Crystal record: HfCuZn (Immm)

The starting structure is a calculated one from the Alexandria database (agm003608132).

Structure relaxed by r2SCAN in a DFT program. Relaxed separately: PBEsol.

Computing times, on virtual CPUs of a shared AMD EPYC server
Method | k-points | One run
r2SCAN | 11×11×11 | 2.1 min on 1 CPU
PBEsol | 11×11×11 | 86 s on 1 CPU
r2SCAN+SOC | 11×11×11 | 1.7 min on 4 CPUs
HSE06 | 9×9×9 | 43 s on 12 CPUs
One run is the wall time to compute the 6-atom cell from scratch, at fixed geometry with those k-points, plus any analysis of its bands, orbitals and charges, which differs between methods.

The plasma energy is the unscreened one, from the bands' slopes on the Fermi surface, which was sampled on a fine grid of its own, and not on the k-mesh. It is not the plasmon's energy, which is shifted by transitions between bands. Among metals that have been measured, Drude fits to optical data mostly come within 10% of such values for simple and noble metals. They are up to about 40% lower for transition metals and their compounds, and lower still for strongly correlated ones. The mean over directions is a root mean square. Spin-orbit coupling can matter with Hf: in tests on metals with 5d elements, it lowered the plasma energy by 5% typically and 17% at most. The product ρλ of resistivity and mean free path follows from the Fermi surface alone, which was sampled on a fine grid of its own, and not on the k-mesh. It assumes one mean free path λ for all electrons, and gives neither ρ nor λ by itself. The smaller it is, the less resistivity a thin film's or wire's surfaces add. As a guide to real films it is rough: among metals that have been measured, fits to resistivity against thickness match it for some, and are larger for most, at times tenfold. The mean over directions is a harmonic one. Spin-orbit coupling can matter with Hf: in tests on W and Pt, it raised ρλ by 10 to 25%.

The crystal is orthorhombic (Immm). Its primitive cell in fractional coordinates:
a, b, c = 5.207, 5.207, 5.207 Å; α, β, γ = 131.57°, 110.82°, 88.91°
Cu 0.3338 0.3338 0
Cu 0.6662 0.6662 0
Zn 0.168 0.668 0.5
Zn 0.832 0.332 0.5
Hf 0.2533 0 0.2533
Hf 0.7467 0 0.7467

Formation energy (eV/atom): r2SCAN gives −0.186, PBEsol gives −0.192
Volume per atom (Å³): r2SCAN gives 15.65, PBEsol gives 15.21
Drude plasma energy (mean over directions), in eV: r2SCAN gives 5.38, PBEsol gives 5.27
Resistivity times mean free path, ρλ (mean over directions), in 10⁻¹⁶ Ω m²: r2SCAN gives 8.8, PBEsol gives 9.6

It has no band gap in r2SCAN. It has none in HSE06 either.

At 0 K, PBEsol finds no imaginary vibration in a supercell of 384 atoms.